Computed properties of ScHfNO2 (I212121)

The starting structure is that of LaTiNO2 (I2_12_12_1), with Ti replaced by Hf and La replaced by Sc.

VASP relaxed the cell in HSE06, with PBE PAW potentials (N, O, Sc_sv, Hf_pv), a 520 eV cutoff, Gaussian smearing of 0.02 eV, 25% exact exchange screened at 0.2 1/Å, and energies, forces and stresses corrected to twice the k-points along each axis by r2SCAN's change. A copy was also relaxed with r2SCAN (VASP) and the machine-learned potential MACE-MPA-0.

Computing times, on virtual CPUs of a shared Intel Xeon server
Method | k-points | One run
HSE06 (VASP) | 3×3×3 | 6.6 min on 12 CPUs
r2SCAN (VASP) | 7×7×7 | 4.9 min on 2 CPUs
mBEEF (VASP) | 7×7×7 | 8.2 min on 1 CPU
mBJ (VASP) | 7×7×7 | 25 min on 1 CPU
sX-LDA (VASP) | 3×3×3 | 6.3 min on 12 CPUs
MACE-MPA-0 | n/a | under 1 s on 1 CPU
One run is the wall time to compute the 10-atom cell from scratch, at fixed geometry with those k-points, plus any analysis of its bands, orbitals and charges, which differs between methods. Semilocal runs correct the energies, forces and stresses of HSE06 (VASP) and sX-LDA (VASP) for a coarse k-mesh, and a single run's time leaves them out.

The HSE06 k-mesh is coarse, which can put its gap about 0.05 eV off.

The crystal is orthorhombic (I212121). Its primitive cell in extended XYZ format, in Å:
10
Lattice="2.8352 -2.6796 3.9945 -2.8352 2.6796 3.9945 -2.8352 -2.6796 -3.9945" pbc="T T T"
N 0 -1.34 5.236
N -2.835 -1.34 2.752
O -1.418 0.901 3.994
O -1.418 -0.901 0
O 0 -4.019 1.356
O 0 -1.34 2.638
Sc -1.418 -2.388 3.994
Sc -1.418 -2.971 0
Hf -1.504 0 1.997
Hf -1.331 0 5.992

At 0 K, MACE-MPA-0 finds it unstable, with imaginary vibration at the zone centre (down to 33i cm⁻¹).

Property | Method and value
Band gap (eV) | HSE06 gives 3.55, r2SCAN gives 2.70
Formation energy (eV/atom) | HSE06 gives −2.916, r2SCAN gives −3.055, MACE-MPA-0 gives −2.850
Volume per atom (Å³) | HSE06 gives 12.14, r2SCAN gives 12.19, MACE-MPA-0 gives 12.40
Harmonic-mean electron mass (m_e) | HSE06 gives 0.588, r2SCAN gives 0.662

In HSE06 the gap is indirect; the conduction edge is mainly Hf d and Sc d. mBJ in the program VASP disagrees on the harmonic-mean electron mass, giving 0.856 m_e.